Computed properties of Cd3PbSn2S6 (Pm)

This crystal was modelled from Pb2SnS3 (P21/m; itself made from PbS by substitution) by replacing 75% of the Pb by Cd in an ordered pattern.

How was it computed?
PBE: plane-wave DFT (Quantum ESPRESSO), gave the structure
PET-MAD-S 1.6: machine-learned potential, relaxed for itself
LDA: plane-wave DFT (GPAW), at the PBE geometry

Computing times, on virtual CPUs of a shared server
Method | k-points | One run
PBE (Quantum ESPRESSO) | 3×6×2 | 3.8 min on 2 CPUs
LDA (GPAW) | 3×6×2 | not given
r2SCAN0 (VASP) | 2×3×1 | not given
PET-MAD-S 1.6 | n/a | under 1 s on 1 CPU
One run is the wall time to compute the 12-atom cell from scratch, at fixed geometry with those k-points, plus any analysis of its bands, orbitals and charges, which differs between methods.

Spin-orbit coupling is left out of the properties listed below, though the crystal holds Pb. The formation energy's elemental references include the S8 molecule.

Where are the atoms?
The crystal is monoclinic (Pm). Its primitive cell in fractional coordinates:
a, b, c = 7.04, 4.04, 9.923 Å; α, β, γ = 90°, 90.13°, 90°
S 0.4542 0.25 0.6567
S 0.9247 0.75 0.6821
S 0.0459 0.25 0.3334
S 0.2215 0.75 0.9909
S 0.5928 0.75 0.3271
S 0.7539 0.25 0.0146
Sn 0.5922 0.75 0.8315
Sn 0.4239 0.25 0.163
Cd 0.0678 0.25 0.842
Cd 0.7512 0.25 0.494
Cd 0.9216 0.75 0.1658
Pb 0.2502 0.75 0.4989

What does the calculation predict?
Property | Method and value
Band gap (eV) | PBE gives 0.53, LDA gives 0.41
Formation energy (eV/atom) | PBE gives −0.478, PET-MAD-S 1.6 gives −0.614
Volume per atom (Å³) | PBE gives 23.52, PET-MAD-S 1.6 gives 22.93
Bulk modulus (GPa) | PET-MAD-S 1.6 gives 49

In PBE the gap is indirect; the valence edge is mainly S p and Sn s; the conduction edge is mainly Cd s and Sn p.

What is known of its stability?
At 0 K, PET-MAD-S 1.6 finds no imaginary vibration in a supercell of 24 atoms. Its PBE energy of mixing from Pb2SnS3 and Cd2SnS3 in the P21/m structure is +14 meV/atom.